Relaxed structures: CsAcS2

In CsAcS2, a fraction x of the S atoms was replaced by Se. Every composition used one cell of 8 atoms with 4 of these sites, and the atoms and the lattice relaxed.

CsAcS2 (R-3m), relaxed in r2SCAN+D3(BJ)-ATM:
{"group": "R-3m", "cell": {"a": 4.449, "c": 24.191}, "sites": [["Ac", "3b", 0, 0, 0.5], ["Cs", "3a", 0, 0, 0], ["S", "6c", 0, 0, 0.2315]]}

Cs2Ac2SeS3 (Pm), relaxed in PBEsol:
{"group": "Pm", "cell": {"a": 7.727, "b": 4.461, "c": 8.453, "beta": 107.76}, "sites": [["Ac", "1a", 0.4988, 0, 0.5047], ["Ac", "1b", 0.0046, 0.5, 0.5053], ["Cs", "1a", 0.0066, 0, 0.0002], ["Cs", "1b", 0.492, 0.5, 0.9956], ["S", "1a", 0.2301, 0, 0.6935], ["S", "1b", 0.2712, 0.5, 0.3136], ["S", "1b", 0.7323, 0.5, 0.6931], ["Se", "1a", 0.7645, 0, 0.294]]}

CsAcSeS (P2/m), relaxed in PBEsol:
{"group": "P2/m", "cell": {"a": 7.792, "b": 4.497, "c": 8.55, "beta": 107.7}, "sites": [["Ac", "1f", 0, 0.5, 0.5], ["Ac", "1g", 0.5, 0, 0.5], ["Cs", "1a", 0, 0, 0], ["Cs", "1e", 0.5, 0.5, 0], ["S", "2n", 0.2703, 0.5, 0.3149], ["Se", "2m", 0.2342, 0, 0.7054]]}

CsAcSeS (P2/m), relaxed in r2SCAN+D3(BJ)-ATM:
{"group": "P2/m", "cell": {"a": 7.832, "b": 4.521, "c": 8.641, "beta": 107.61}, "sites": [["Ac", "1f", 0, 0.5, 0.5], ["Ac", "1g", 0.5, 0, 0.5], ["Cs", "1a", 0, 0, 0], ["Cs", "1e", 0.5, 0.5, 0], ["S", "2n", 0.2699, 0.5, 0.3134], ["Se", "2m", 0.2343, 0, 0.7054]]}

Cs2Ac2Se3S (Pm), relaxed in PBEsol:
{"group": "Pm", "cell": {"a": 7.851, "b": 4.532, "c": 8.607, "beta": 107.71}, "sites": [["Ac", "1a", 0.505, 0, 0.5054], ["Ac", "1b", 0.9982, 0.5, 0.5044], ["Cs", "1a", 0.9937, 0, 0.9968], ["Cs", "1b", 0.5053, 0.5, 0.0004], ["S", "1b", 0.7287, 0.5, 0.6855], ["Se", "1a", 0.235, 0, 0.7048], ["Se", "1a", 0.7679, 0, 0.3008], ["Se", "1b", 0.2662, 0.5, 0.3018]]}

CsAcSe2 (R-3m), relaxed in r2SCAN:
{"group": "R-3m", "cell": {"a": 4.628, "c": 25.244}, "sites": [["Ac", "3b", 0, 0, 0.5], ["Cs", "3a", 0, 0, 0], ["Se", "6c", 0, 0, 0.2323]]}

CsAcSe2 (R-3m), relaxed in PBEsol:
{"group": "R-3m", "cell": {"a": 4.569, "c": 24.791}, "sites": [["Ac", "3b", 0, 0, 0.5], ["Cs", "3a", 0, 0, 0], ["Se", "6c", 0, 0, 0.2328]]}

CsAcSe2 (R-3m), relaxed in r2SCAN+D3(BJ)-ATM:
{"group": "R-3m", "cell": {"a": 4.594, "c": 25.064}, "sites": [["Ac", "3b", 0, 0, 0.5], ["Cs", "3a", 0, 0, 0], ["Se", "6c", 0, 0, 0.2329]]}
